Relaxed structures: CaYPt4Sn2

In CaYPt4Sn2, one Pt atom in 16 (next to 3 Ca, 4 Pt, 3 Sn and 1 Y) was replaced by Ag or Au. All runs used one cell of 32 atoms, in which the atoms and the lattice relaxed.

CaYPt4Sn2 (P-6m2), relaxed in r2SCAN+SOC:
{"group": "P-6m2", "cell": {"a": 4.528, "c": 9.115}, "sites": [["Ca", "1a", 0, 0, 0], ["Pt", "2g", 0, 0, 0.3424], ["Pt", "2h", "1/3", "2/3", 0.1701], ["Sn", "2i", "2/3", "1/3", 0.244], ["Y", "1d", "1/3", "2/3", 0.5]]}

CaYPt4Sn2 (P-6m2), relaxed in HSE06:
{"group": "P-6m2", "cell": {"a": 4.535, "c": 9.129}, "sites": [["Ca", "1a", 0, 0, 0], ["Pt", "2g", 0, 0, 0.3402], ["Pt", "2i", "2/3", "1/3", 0.1746], ["Sn", "2h", "1/3", "2/3", 0.2454], ["Y", "1f", "2/3", "1/3", 0.5]]}

CaYPt4Sn2 (P-6m2), relaxed in HSEsol:
{"group": "P-6m2", "cell": {"a": 4.497, "c": 9.018}, "sites": [["Ca", "1a", 0, 0, 0], ["Pt", "2g", 0, 0, 0.3398], ["Pt", "2h", "1/3", "2/3", 0.1728], ["Sn", "2i", "2/3", "1/3", 0.2448], ["Y", "1d", "1/3", "2/3", 0.5]]}

Ag substituting for Pt (next to 3 Ca, 4 Pt, 3 Sn and 1 Y) in CaYPt4Sn2 (P-6m2), 1 in 16, relaxed in r2SCAN:
{"group": "P3m1", "cell": {"a": 9.084, "c": 9.149}, "sites": [["Ag", "1a", 0, 0, 0.8504], ["Ca", "1c", "2/3", "1/3", 0.998], ["Ca", "3d", 0.1724, 0.3449, 0.0031], ["Pt", "1a", 0, 0, 0.1668], ["Pt", "1c", "2/3", "1/3", 0.3391], ["Pt", "1c", "2/3", "1/3", 0.6545], ["Pt", "3d", 0.1646, 0.3293, 0.6613], ["Pt", "3d", 0.166, 0.3319, 0.3427], ["Pt", "3d", 0.5, 0, 0.8276], ["Pt", "3d", 0.5002, 0.0004, 0.1723], ["Sn", "1b", "1/3", "2/3", 0.2517], ["Sn", "1b", "1/3", "2/3", 0.7535], ["Sn", "3d", 0.3319, 0.166, 0.2427], ["Sn", "3d", 0.3387, 0.1693, 0.747], ["Y", "1a", 0, 0, 0.4999], ["Y", "3d", 0.0011, 0.5005, 0.4988]]}

Ag substituting for Pt (next to 3 Ca, 4 Pt, 3 Sn and 1 Y) in CaYPt4Sn2 (P-6m2), 1 in 16, relaxed in PBEsol:
{"group": "P3m1", "cell": {"a": 9.048, "c": 9.011}, "sites": [["Ag", "1b", "1/3", "2/3", 0.849], ["Ca", "1a", 0, 0, 0.9981], ["Ca", "3d", 0.505, 0.0101, 0.0029], ["Pt", "1a", 0, 0, 0.3392], ["Pt", "1a", 0, 0, 0.6551], ["Pt", "1b", "1/3", "2/3", 0.1675], ["Pt", "3d", 0.0014, 0.5007, 0.3425], ["Pt", "3d", 0.003, 0.5015, 0.661], ["Pt", "3d", 0.3331, 0.1666, 0.1698], ["Pt", "3d", 0.3332, 0.1666, 0.8301], ["Sn", "1c", "2/3", "1/3", 0.2525], ["Sn", "1c", "2/3", "1/3", 0.7519], ["Sn", "3d", 0.1644, 0.3287, 0.7469], ["Sn", "3d", 0.1671, 0.3342, 0.2435], ["Y", "1b", "1/3", "2/3", 0.5001], ["Y", "3d", 0.3343, 0.1672, 0.4989]]}

Ag substituting for Pt (next to 3 Ca, 4 Pt, 3 Sn and 1 Y) in CaYPt4Sn2 (P-6m2), 1 in 16, relaxed in r2SCAN+SOC:
{"group": "P3m1", "cell": {"a": 9.075, "c": 9.137}, "sites": [["Ag", "1b", "1/3", "2/3", 0.8507], ["Ca", "1a", 0, 0, 0.998], ["Ca", "3d", 0.5055, 0.0111, 0.0032], ["Pt", "1a", 0, 0, 0.3393], ["Pt", "1a", 0, 0, 0.6544], ["Pt", "1b", "1/3", "2/3", 0.1679], ["Pt", "3d", 0.0013, 0.5006, 0.3428], ["Pt", "3d", 0.0035, 0.5018, 0.661], ["Pt", "3d", 0.333, 0.1665, 0.172], ["Pt", "3d", 0.3334, 0.1667, 0.8276], ["Sn", "1c", "2/3", "1/3", 0.2514], ["Sn", "1c", "2/3", "1/3", 0.7543], ["Sn", "3d", 0.164, 0.3279, 0.7471], ["Sn", "3d", 0.1673, 0.3345, 0.2423], ["Y", "1b", "1/3", "2/3", 0.5001], ["Y", "3d", 0.3345, 0.1672, 0.4986]]}

Ag substituting for Pt (next to 3 Ca, 4 Pt, 3 Sn and 1 Y) in CaYPt4Sn2 (P-6m2), 1 in 16, relaxed in HSE06:
{"group": "P3m1", "cell": {"a": 9.087, "c": 9.157}, "sites": [["Ag", "1a", 0, 0, 0.85], ["Ca", "1c", "2/3", "1/3", 0.9979], ["Ca", "3d", 0.173, 0.3461, 0.0036], ["Pt", "1a", 0, 0, 0.1708], ["Pt", "1c", "2/3", "1/3", 0.3371], ["Pt", "1c", "2/3", "1/3", 0.6563], ["Pt", "3d", 0.0001, 0.5, 0.8221], ["Pt", "3d", 0.1646, 0.3291, 0.6632], ["Pt", "3d", 0.166, 0.3321, 0.3411], ["Pt", "3d", 0.5001, 0.0003, 0.1774], ["Sn", "1b", "1/3", "2/3", 0.2532], ["Sn", "1b", "1/3", "2/3", 0.7536], ["Sn", "3d", 0.3316, 0.1658, 0.2428], ["Sn", "3d", 0.3387, 0.1693, 0.7451], ["Y", "1a", 0, 0, 0.4999], ["Y", "3d", 0.0007, 0.5004, 0.4984]]}

Ag substituting for Pt (next to 3 Ca, 4 Pt, 3 Sn and 1 Y) in CaYPt4Sn2 (P-6m2), 1 in 16, relaxed in HSEsol:
{"group": "P3m1", "cell": {"a": 9.013, "c": 9.044}, "sites": [["Ag", "1a", 0, 0, 0.8487], ["Ca", "1c", "2/3", "1/3", 0.998], ["Ca", "3d", 0.1725, 0.345, 0.0034], ["Pt", "1a", 0, 0, 0.1704], ["Pt", "1c", "2/3", "1/3", 0.3367], ["Pt", "1c", "2/3", "1/3", 0.6568], ["Pt", "3d", 0.1648, 0.3296, 0.6636], ["Pt", "3d", 0.166, 0.3321, 0.3406], ["Pt", "3d", 0.5, 0, 0.8241], ["Pt", "3d", 0.5, 0.0001, 0.1755], ["Sn", "1b", "1/3", "2/3", 0.253], ["Sn", "1b", "1/3", "2/3", 0.7534], ["Sn", "3d", 0.3319, 0.166, 0.2427], ["Sn", "3d", 0.3383, 0.1692, 0.7459], ["Y", "1a", 0, 0, 0.5], ["Y", "3d", 0.0006, 0.5003, 0.4985]]}

Au substituting for Pt (next to 3 Ca, 4 Pt, 3 Sn and 1 Y) in CaYPt4Sn2 (P-6m2), 1 in 16, relaxed in r2SCAN:
{"group": "P3m1", "cell": {"a": 9.077, "c": 9.155}, "sites": [["Au", "1c", "2/3", "1/3", 0.852], ["Ca", "1b", "1/3", "2/3", 0.9981], ["Ca", "3d", 0.3253, 0.1627, 0.0021], ["Pt", "1b", "1/3", "2/3", 0.3398], ["Pt", "1b", "1/3", "2/3", 0.6544], ["Pt", "1c", "2/3", "1/3", 0.1705], ["Pt", "3d", 0.1666, 0.3333, 0.8275], ["Pt", "3d", 0.1668, 0.3336, 0.1712], ["Pt", "3d", 0.3346, 0.1673, 0.3419], ["Pt", "3d", 0.3346, 0.1673, 0.6594], ["Sn", "1a", 0, 0, 0.2481], ["Sn", "1a", 0, 0, 0.7563], ["Sn", "3d", 0.0042, 0.5021, 0.7486], ["Sn", "3d", 0.5001, 0.0003, 0.2438], ["Y", "1c", "2/3", "1/3", 0.5015], ["Y", "3d", 0.166, 0.3321, 0.4986]]}

Au substituting for Pt (next to 3 Ca, 4 Pt, 3 Sn and 1 Y) in CaYPt4Sn2 (P-6m2), 1 in 16, relaxed in PBEsol:
{"group": "P3m1", "cell": {"a": 9.046, "c": 9.011}, "sites": [["Au", "1a", 0, 0, 0.8507], ["Ca", "1c", "2/3", "1/3", 0.9981], ["Ca", "3d", 0.1704, 0.3407, 0.0021], ["Pt", "1a", 0, 0, 0.1704], ["Pt", "1c", "2/3", "1/3", 0.3396], ["Pt", "1c", "2/3", "1/3", 0.6546], ["Pt", "3d", 0, 0.5, 0.8301], ["Pt", "3d", 0.166, 0.3321, 0.3418], ["Pt", "3d", 0.1662, 0.3325, 0.6596], ["Pt", "3d", 0.5001, 0.0001, 0.1688], ["Sn", "1b", "1/3", "2/3", 0.2499], ["Sn", "1b", "1/3", "2/3", 0.7542], ["Sn", "3d", 0.3333, 0.1667, 0.2446], ["Sn", "3d", 0.3373, 0.1686, 0.7479], ["Y", "1a", 0, 0, 0.5018], ["Y", "3d", 0.0012, 0.5006, 0.4987]]}

Au substituting for Pt (next to 3 Ca, 4 Pt, 3 Sn and 1 Y) in CaYPt4Sn2 (P-6m2), 1 in 16, relaxed in r2SCAN+SOC:
{"group": "P3m1", "cell": {"a": 9.071, "c": 9.136}, "sites": [["Au", "1c", "2/3", "1/3", 0.851], ["Ca", "1b", "1/3", "2/3", 0.9981], ["Ca", "3d", 0.3257, 0.1629, 0.002], ["Pt", "1b", "1/3", "2/3", 0.34], ["Pt", "1b", "1/3", "2/3", 0.6542], ["Pt", "1c", "2/3", "1/3", 0.1705], ["Pt", "3d", 0.1666, 0.3332, 0.8276], ["Pt", "3d", 0.1668, 0.3335, 0.1711], ["Pt", "3d", 0.3345, 0.1673, 0.6593], ["Pt", "3d", 0.3345, 0.1673, 0.3421], ["Sn", "1a", 0, 0, 0.248], ["Sn", "1a", 0, 0, 0.7564], ["Sn", "3d", 0.0041, 0.502, 0.7487], ["Sn", "3d", 0.5001, 0.0002, 0.2439], ["Y", "1c", "2/3", "1/3", 0.5016], ["Y", "3d", 0.166, 0.332, 0.4987]]}

Au substituting for Pt (next to 3 Ca, 4 Pt, 3 Sn and 1 Y) in CaYPt4Sn2 (P-6m2), 1 in 16, relaxed in HSE06:
{"group": "P3m1", "cell": {"a": 9.079, "c": 9.159}, "sites": [["Au", "1a", 0, 0, 0.15], ["Ca", "1c", "2/3", "1/3", 0.0017], ["Ca", "3d", 0.1711, 0.3422, 0.9975], ["Pt", "1a", 0, 0, 0.8281], ["Pt", "1c", "2/3", "1/3", 0.3436], ["Pt", "1c", "2/3", "1/3", 0.6619], ["Pt", "3d", 0.0001, 0.5001, 0.1776], ["Pt", "3d", 0.1657, 0.3314, 0.3388], ["Pt", "3d", 0.1661, 0.3321, 0.6593], ["Pt", "3d", 0.5001, 0.0002, 0.8236], ["Sn", "1b", "1/3", "2/3", 0.2438], ["Sn", "1b", "1/3", "2/3", 0.7506], ["Sn", "3d", 0.3324, 0.1662, 0.7555], ["Sn", "3d", 0.3375, 0.1687, 0.2532], ["Y", "1a", 0, 0, 0.4993], ["Y", "3d", 0.0009, 0.5005, 0.5015]]}

Au substituting for Pt (next to 3 Ca, 4 Pt, 3 Sn and 1 Y) in CaYPt4Sn2 (P-6m2), 1 in 16, relaxed in HSEsol:
{"group": "P3m1", "cell": {"a": 9.007, "c": 9.047}, "sites": [["Au", "1c", "2/3", "1/3", 0.8488], ["Ca", "1b", "1/3", "2/3", 0.9984], ["Ca", "3d", 0.3248, 0.1624, 0.0024], ["Pt", "1b", "1/3", "2/3", 0.3375], ["Pt", "1b", "1/3", "2/3", 0.6569], ["Pt", "1c", "2/3", "1/3", 0.1714], ["Pt", "3d", 0.1666, 0.3333, 0.8242], ["Pt", "3d", 0.1667, 0.3334, 0.1747], ["Pt", "3d", 0.3345, 0.1673, 0.3402], ["Pt", "3d", 0.3351, 0.1675, 0.6618], ["Sn", "1a", 0, 0, 0.25], ["Sn", "1a", 0, 0, 0.7553], ["Sn", "3d", 0.004, 0.502, 0.7475], ["Sn", "3d", 0.5004, 0.0007, 0.2442], ["Y", "1c", "2/3", "1/3", 0.5007], ["Y", "3d", 0.1663, 0.3326, 0.4986]]}
